Relaxed structures: WN

One point defect at a time was put into WN: W vacancy; H interstitial. The perfect cell has 48 atoms. Its lattice was held, and the atoms relaxed.

WN (Pm-3m), relaxed in r2SCAN:
{"group": "Pm-3m", "cell": {"a": 4.101}, "sites": [["N", "3d", 0, 0, 0.5], ["W", "3c", 0, 0.5, 0.5]]}

WN (Pm-3m), relaxed in PBEsol:
{"group": "Pm-3m", "cell": {"a": 4.088}, "sites": [["N", "3d", 0, 0, 0.5], ["W", "3c", 0, 0.5, 0.5]]}

WN (Pm-3m), relaxed in r2SCAN+rVV10+SOC:
{"group": "Pm-3m", "cell": {"a": 4.092}, "sites": [["N", "3d", 0, 0, 0.5], ["W", "3c", 0, 0.5, 0.5]]}

A neutral W vacancy in WN (Pm-3m), 48-atom cell, relaxed in r2SCAN:
{"group": "P4/mmm", "cell": {"a": 8.201, "c": 8.201}, "sites": [["N", "4l", 0, 0.2508, 0], ["N", "4m", 0, 0.2498, 0.5], ["N", "4n", 0.2512, 0.5, 0], ["N", "4o", 0.2506, 0.5, 0.5], ["N", "8r", 0.2502, 0.2502, 0.2496], ["W", "1b", 0, 0, 0.5], ["W", "1c", 0.5, 0.5, 0], ["W", "1d", 0.5, 0.5, 0.5], ["W", "2e", 0, 0.5, 0.5], ["W", "2f", 0, 0.5, 0], ["W", "8s", 0, 0.2539, 0.2407], ["W", "8t", 0.2472, 0.5, 0.2493]]}

A neutral W vacancy in WN (Pm-3m), 48-atom cell, relaxed in PBEsol:
{"group": "P4/mmm", "cell": {"a": 8.175, "c": 8.175}, "sites": [["N", "4l", 0, 0.2502, 0], ["N", "4m", 0, 0.2499, 0.5], ["N", "4n", 0.2511, 0.5, 0], ["N", "4o", 0.2506, 0.5, 0.5], ["N", "8r", 0.2501, 0.2501, 0.25], ["W", "1b", 0, 0, 0.5], ["W", "1c", 0.5, 0.5, 0], ["W", "1d", 0.5, 0.5, 0.5], ["W", "2e", 0, 0.5, 0.5], ["W", "2f", 0, 0.5, 0], ["W", "8s", 0, 0.253, 0.2412], ["W", "8t", 0.2477, 0.5, 0.2494]]}

A neutral W vacancy in WN (Pm-3m), 48-atom cell, relaxed in r2SCAN+rVV10+SOC:
{"group": "P4/mmm", "cell": {"a": 8.184, "c": 8.184}, "sites": [["N", "4l", 0, 0.2503, 0], ["N", "4m", 0, 0.2498, 0.5], ["N", "4n", 0.2512, 0.5, 0], ["N", "4o", 0.2506, 0.5, 0.5], ["N", "8r", 0.2502, 0.2502, 0.2499], ["W", "1b", 0, 0, 0.5], ["W", "1c", 0.5, 0.5, 0], ["W", "1d", 0.5, 0.5, 0.5], ["W", "2e", 0, 0.5, 0.5], ["W", "2f", 0, 0.5, 0], ["W", "8s", 0, 0.2536, 0.2408], ["W", "8t", 0.2474, 0.5, 0.2494]]}

A neutral H interstitial in WN (Pm-3m), 48-atom cell, relaxed in r2SCAN:
{"group": "P4mm", "cell": {"a": 8.201, "c": 8.201}, "sites": [["H", "1b", 0.5, 0.5, 0.1088], ["N", "1a", 0, 0, 0.2524], ["N", "1a", 0, 0, 0.7531], ["N", "1b", 0.5, 0.5, 0.2337], ["N", "1b", 0.5, 0.5, 0.7534], ["N", "2c", 0, 0.5, 0.2528], ["N", "2c", 0, 0.5, 0.7531], ["N", "4e", 0, 0.25, 0.0035], ["N", "4e", 0, 0.2503, 0.5033], ["N", "4f", 0.2499, 0.5, 0.0043], ["N", "4f", 0.2516, 0.5, 0.5021], ["W", "4d", 0.2494, 0.2494, 0.0026], ["W", "4d", 0.2495, 0.2495, 0.5023], ["W", "4e", 0, 0.2477, 0.2535], ["W", "4e", 0, 0.2501, 0.7536], ["W", "4f", 0.2404, 0.5, 0.2556], ["W", "4f", 0.2496, 0.5, 0.7535]]}

A neutral H interstitial in WN (Pm-3m), 48-atom cell, relaxed in PBEsol:
{"group": "P4mm", "cell": {"a": 8.175, "c": 8.175}, "sites": [["H", "1b", 0.5, 0.5, 0.1059], ["N", "1a", 0, 0, 0.2526], ["N", "1a", 0, 0, 0.7532], ["N", "1b", 0.5, 0.5, 0.2336], ["N", "1b", 0.5, 0.5, 0.7536], ["N", "2c", 0, 0.5, 0.2532], ["N", "2c", 0, 0.5, 0.7532], ["N", "4e", 0, 0.25, 0.0035], ["N", "4e", 0, 0.2503, 0.5033], ["N", "4f", 0.2496, 0.5, 0.0042], ["N", "4f", 0.2515, 0.5, 0.5023], ["W", "4d", 0.2494, 0.2494, 0.0028], ["W", "4d", 0.2495, 0.2495, 0.5029], ["W", "4e", 0, 0.248, 0.2535], ["W", "4e", 0, 0.2501, 0.7536], ["W", "4f", 0.2413, 0.5, 0.2553], ["W", "4f", 0.2496, 0.5, 0.7533]]}

A neutral H interstitial in WN (Pm-3m), 48-atom cell, relaxed in r2SCAN+rVV10+SOC:
{"group": "P4mm", "cell": {"a": 8.184, "c": 8.184}, "sites": [["H", "1b", 0.5, 0.5, 0.1075], ["N", "1a", 0, 0, 0.2524], ["N", "1a", 0, 0, 0.7532], ["N", "1b", 0.5, 0.5, 0.2331], ["N", "1b", 0.5, 0.5, 0.7538], ["N", "2c", 0, 0.5, 0.2529], ["N", "2c", 0, 0.5, 0.7531], ["N", "4e", 0, 0.25, 0.0035], ["N", "4e", 0, 0.2503, 0.5033], ["N", "4f", 0.2496, 0.5, 0.0043], ["N", "4f", 0.2518, 0.5, 0.5022], ["W", "4d", 0.2494, 0.2494, 0.0027], ["W", "4d", 0.2495, 0.2495, 0.5024], ["W", "4e", 0, 0.2478, 0.2535], ["W", "4e", 0, 0.2501, 0.7536], ["W", "4f", 0.2406, 0.5, 0.2555], ["W", "4f", 0.2495, 0.5, 0.7535]]}
